Relaxed structures: WB4

Biaxial strain was applied to WB4 in the (001) plane. Positive strain is tensile. The atoms and the rest of the lattice relaxed, so that the only stress is the imposed one.

WB4 (Immm), -1.5% biaxial strain in the (001) plane, relaxed in PBEsol:
{"group": "Immm", "cell": {"a": 2.913, "b": 4.877, "c": 5.792}, "sites": [["B", "8l", 0, 0.1889, 0.3453], ["W", "2a", 0, 0, 0]]}

WB4 (Immm), -0.75% biaxial strain in the (001) plane, relaxed in PBEsol:
{"group": "Immm", "cell": {"a": 2.935, "b": 4.915, "c": 5.782}, "sites": [["B", "8l", 0, 0.1896, 0.3452], ["W", "2a", 0, 0, 0]]}

WB4 (Immm), +0.75% biaxial strain in the (001) plane, relaxed in PBEsol:
{"group": "Immm", "cell": {"a": 2.98, "b": 4.989, "c": 5.763}, "sites": [["B", "8l", 0, 0.191, 0.3449], ["W", "2a", 0, 0, 0]]}

WB4 (Immm), +1.5% biaxial strain in the (001) plane, relaxed in PBEsol:
{"group": "Immm", "cell": {"a": 3.002, "b": 5.026, "c": 5.754}, "sites": [["B", "8l", 0, 0.1918, 0.3448], ["W", "2a", 0, 0, 0]]}

WB4 (Immm), +1.5% biaxial strain in the (001) plane, other dimensions held, relaxed in PBEsol:
{"group": "Immm", "cell": {"a": 3.002, "b": 5.026, "c": 5.772}, "sites": [["B", "8l", 0, 0.1917, 0.3448], ["W", "2a", 0, 0, 0]]}
